LaPtZn2 (R3m)

The starting structure is a calculated one from the Alexandria database (agm003181920).

Our DFT code relaxed the cell in r2SCAN, with our DFT code's soft PAW datasets, plane waves to 500 eV, Gaussian smearing of 0.1 eV. A copy was also relaxed with PBEsol (our DFT code).

Computing times, on virtual CPUs of a shared AMD EPYC server
Method | k-points | One run
r2SCAN (our DFT code) | 10×10×10 | 54 s on 1 CPU
PBEsol (our DFT code) | 10×10×10 | 35 s on 1 CPU
rMS-RPBEl (VASP) | 10×10×10 | not given
rSCAN (GPAW) | 10×10×10 | not given
HSE06 (our DFT code) | 8×8×8 | 59 s on 4 CPUs
HSE12s (our DFT code) | 8×8×8 | 56 s on 4 CPUs
One run is the wall time to compute the 4-atom cell from scratch, at fixed geometry with those k-points, plus any analysis of its bands, orbitals and charges, which differs between methods.

The plasma energy is the unscreened one, from the bands' slopes on the Fermi surface, which was sampled on a fine grid of its own, and not on the k-mesh. It is not the plasmon's energy, which is shifted by transitions between bands. Among metals that have been measured, Drude fits to optical data mostly come within 10% of such values for simple and noble metals. They are up to about 40% lower for transition metals and their compounds, and lower still for strongly correlated ones. The mean over directions is a root mean square, and can be far from the value in any one direction: here the values in the basal plane and along c differ by a factor of up to 1.8. Spin-orbit coupling can matter with Pt: in tests on metals with 5d elements, it lowered the plasma energy by 5% typically and 17% at most. The resistivity is only the part that phonons cause in a perfect, ordered crystal, by the Boltzmann equation with harmonic phonons and no thermal expansion. In tests, half of 74 compounds measured 1.1 to 2 times r2SCAN's value, or 1.2 to 2.1 times PBEsol's, in part from their defects. A quarter measured more, carbides often several times as much, and a few about a third less than was computed. Spin-orbit coupling is left out, and can matter with Pt: in tests with Ta, W, Re, Ir and Pt, leaving it out put the resistivity 4 to 36% low. The mean over directions is the inverse of the mean conductivity, and is near a polycrystal's value.

Method | Formation energy (eV/atom) | Volume per atom (Å³) | Resistivity from phonons at 300 K (mean over directions), in μΩ cm | Drude plasma energy (mean over directions), in eV
r2SCAN | −0.705 | 21.21 | 43.4 | 4.53
PBEsol | −0.606 | 20.55 | 39.0 | 4.66

It has no band gap in r2SCAN. It has none in HSE06 or HSE12s either.

At 0 K, r2SCAN finds no imaginary vibration in a supercell of 256 atoms.

The crystal is trigonal (R3m). Its primitive cell in extended XYZ format, in Å:
4
Lattice="-4.4246 0 0 2.2123 -3.8318 0 2.2123 1.2773 5.0034" pbc="T T T"
Zn -2.212 -1.277 2.113
Zn 0 0 3.03
La 0 -2.555 5.002
Pt 0 -2.555 2.034